Relaxed structures: Sn2Pt3S3Se7

One point defect at a time was put into Sn2Pt3S3Se7: S-on-Se antisite (site 3 of 7); Se vacancy (site 4 of 7); Pt interstitial. The perfect cell has 45 atoms. Its lattice was held, and the atoms relaxed.

A neutral S-on-Se antisite (site 3 of 7) in Sn2Pt3S3Se7 (P3m1), 45-atom cell, relaxed in r2SCAN+rVV10:
{"group": "P31m", "cell": {"a": 6.432, "c": 27.848}, "sites": [["Pt", "3c", 0, 0.6665, 0.4217], ["Pt", "3c", 0, "2/3", 0.778], ["Pt", "3c", 0, 0.6667, 0.6002], ["S", "1a", 0, 0, 0.0447], ["S", "1a", 0, 0, 0.2655], ["S", "1a", 0, 0, 0.4633], ["S", "1a", 0, 0, 0.6421], ["S", "2b", "1/3", "2/3", 0.0447], ["S", "2b", "1/3", "2/3", 0.4634], ["S", "2b", "1/3", "2/3", 0.6421], ["Se", "1a", 0, 0, 0.8253], ["Se", "2b", "1/3", "2/3", 0.2709], ["Se", "2b", "1/3", "2/3", 0.8253], ["Se", "3c", 0, 0.3327, 0.3753], ["Se", "3c", 0, 0.3333, 0.5541], ["Se", "3c", 0, 0.3333, 0.7315], ["Se", "3c", 0, 0.3333, 0.9346], ["Se", "3c", 0, 0.3346, 0.1551], ["Sn", "3c", 0, 0.6667, 0.9923], ["Sn", "3c", 0, 0.6703, 0.2127]]}

A neutral S-on-Se antisite (site 3 of 7) in Sn2Pt3S3Se7 (P3m1), 45-atom cell, relaxed in rVV10:
{"group": "P31m", "cell": {"a": 6.591, "c": 27.265}, "sites": [["Pt", "3c", 0, 0.6665, 0.4196], ["Pt", "3c", 0, 0.6667, 0.7802], ["Pt", "3c", 0, "2/3", 0.6], ["S", "1a", 0, 0, 0.0471], ["S", "1a", 0, 0, 0.2684], ["S", "1a", 0, 0, 0.4626], ["S", "1a", 0, 0, 0.6432], ["S", "2b", "1/3", "2/3", 0.0471], ["S", "2b", "1/3", "2/3", 0.4628], ["S", "2b", "1/3", "2/3", 0.6433], ["Se", "1a", 0, 0, 0.8291], ["Se", "2b", "1/3", "2/3", 0.2742], ["Se", "2b", "1/3", "2/3", 0.8291], ["Se", "3c", 0, 0.3327, 0.3714], ["Se", "3c", 0, 0.3333, 0.732], ["Se", "3c", 0, 0.3333, 0.5523], ["Se", "3c", 0, 0.3334, 0.9319], ["Se", "3c", 0, 0.3346, 0.1528], ["Sn", "3c", 0, 0.6667, 0.9926], ["Sn", "3c", 0, 0.6712, 0.2129]]}

A neutral Se vacancy (site 4 of 7) in Sn2Pt3S3Se7 (P3m1), 45-atom cell, relaxed in r2SCAN+rVV10:
{"group": "P31m", "cell": {"a": 6.432, "c": 27.848}, "sites": [["Pt", "3c", 0, 0.3274, 0.6026], ["Pt", "3c", 0, 0.3338, 0.7749], ["Pt", "3c", 0, 0.334, 0.4259], ["S", "3c", 0, 0.6668, 0.0426], ["S", "3c", 0, 0.6689, 0.4679], ["S", "3c", 0, 0.6786, 0.6412], ["Se", "1a", 0, 0, 0.1544], ["Se", "1a", 0, 0, 0.3801], ["Se", "1a", 0, 0, 0.7275], ["Se", "1a", 0, 0, 0.9323], ["Se", "2b", "1/3", "2/3", 0.1545], ["Se", "2b", "1/3", "2/3", 0.3794], ["Se", "2b", "1/3", "2/3", 0.5563], ["Se", "2b", "1/3", "2/3", 0.7287], ["Se", "2b", "1/3", "2/3", 0.9324], ["Se", "3c", 0, 0.6667, 0.8221], ["Se", "3c", 0, 0.6667, 0.2704], ["Sn", "3c", 0, 0.3333, 0.2122], ["Sn", "3c", 0, 0.3334, 0.9902]]}

A neutral Se vacancy (site 4 of 7) in Sn2Pt3S3Se7 (P3m1), 45-atom cell, relaxed in rVV10:
{"group": "P31m", "cell": {"a": 6.591, "c": 27.265}, "sites": [["Pt", "3c", 0, 0.3271, 0.6016], ["Pt", "3c", 0, 0.334, 0.7789], ["Pt", "3c", 0, 0.334, 0.4226], ["S", "3c", 0, 0.6669, 0.0456], ["S", "3c", 0, 0.6677, 0.466], ["S", "3c", 0, 0.6821, 0.6415], ["Se", "1a", 0, 0, 0.1514], ["Se", "1a", 0, 0, 0.3752], ["Se", "1a", 0, 0, 0.7295], ["Se", "1a", 0, 0, 0.9303], ["Se", "2b", "1/3", "2/3", 0.1514], ["Se", "2b", "1/3", "2/3", 0.3745], ["Se", "2b", "1/3", "2/3", 0.5541], ["Se", "2b", "1/3", "2/3", 0.7309], ["Se", "2b", "1/3", "2/3", 0.9305], ["Se", "3c", 0, 0.6666, 0.2728], ["Se", "3c", 0, 0.667, 0.8276], ["Sn", "3c", 0, 0.3333, 0.2117], ["Sn", "3c", 0, 0.3334, 0.9911]]}

A neutral Pt interstitial in Sn2Pt3S3Se7 (P3m1), 45-atom cell, relaxed in r2SCAN+rVV10 (doubtful: the cells may differ in a second way, such as a distortion that only some of them made, so their differences needn't come from the stated change):
{"group": "P31m", "cell": {"a": 6.432, "c": 27.848}, "sites": [["Pt", "1a", 0, 0, 0.1271], ["Pt", "3c", 0, 0.6667, 0.6068], ["Pt", "3c", 0, 0.6667, 0.7794], ["Pt", "3c", 0, 0.6668, 0.4343], ["S", "1a", 0, 0, 0.04], ["S", "1a", 0, 0, 0.4757], ["S", "1a", 0, 0, 0.6485], ["S", "2b", "1/3", "2/3", 0.0377], ["S", "2b", "1/3", "2/3", 0.4757], ["S", "2b", "1/3", "2/3", 0.6485], ["Se", "1a", 0, 0, 0.8263], ["Se", "2b", "1/3", "2/3", 0.8265], ["Se", "3c", 0, 0.3296, 0.9281], ["Se", "3c", 0, 0.3333, 0.7331], ["Se", "3c", 0, 0.3334, 0.5609], ["Se", "3c", 0, 0.3334, 0.3878], ["Se", "3c", 0, 0.3486, 0.2613], ["Se", "3c", 0, 0.6232, 0.1369], ["Sn", "1a", 0, 0, 0.2179], ["Sn", "2b", "1/3", "2/3", 0.198], ["Sn", "3c", 0, 0.6619, 0.9856]]}

A neutral Pt interstitial in Sn2Pt3S3Se7 (P3m1), 45-atom cell, relaxed in rVV10 (doubtful: the cells may differ in a second way, such as a distortion that only some of them made, so their differences needn't come from the stated change):
{"group": "P31m", "cell": {"a": 6.591, "c": 27.265}, "sites": [["Pt", "1a", 0, 0, 0.1283], ["Pt", "3c", 0, 0.6667, 0.6072], ["Pt", "3c", 0, 0.6667, 0.7809], ["Pt", "3c", 0, 0.6669, 0.4339], ["S", "1a", 0, 0, 0.0386], ["S", "1a", 0, 0, 0.4764], ["S", "1a", 0, 0, 0.65], ["S", "2b", "1/3", "2/3", 0.0367], ["S", "2b", "1/3", "2/3", 0.4764], ["S", "2b", "1/3", "2/3", 0.65], ["Se", "1a", 0, 0, 0.829], ["Se", "2b", "1/3", "2/3", 0.8294], ["Se", "3c", 0, 0.3287, 0.9222], ["Se", "3c", 0, 0.3333, 0.386], ["Se", "3c", 0, 0.3333, 0.7332], ["Se", "3c", 0, 0.3334, 0.56], ["Se", "3c", 0, 0.3525, 0.267], ["Se", "3c", 0, 0.6252, 0.1344], ["Sn", "1a", 0, 0, 0.2241], ["Sn", "2b", "1/3", "2/3", 0.1995], ["Sn", "3c", 0, 0.66, 0.9823]]}
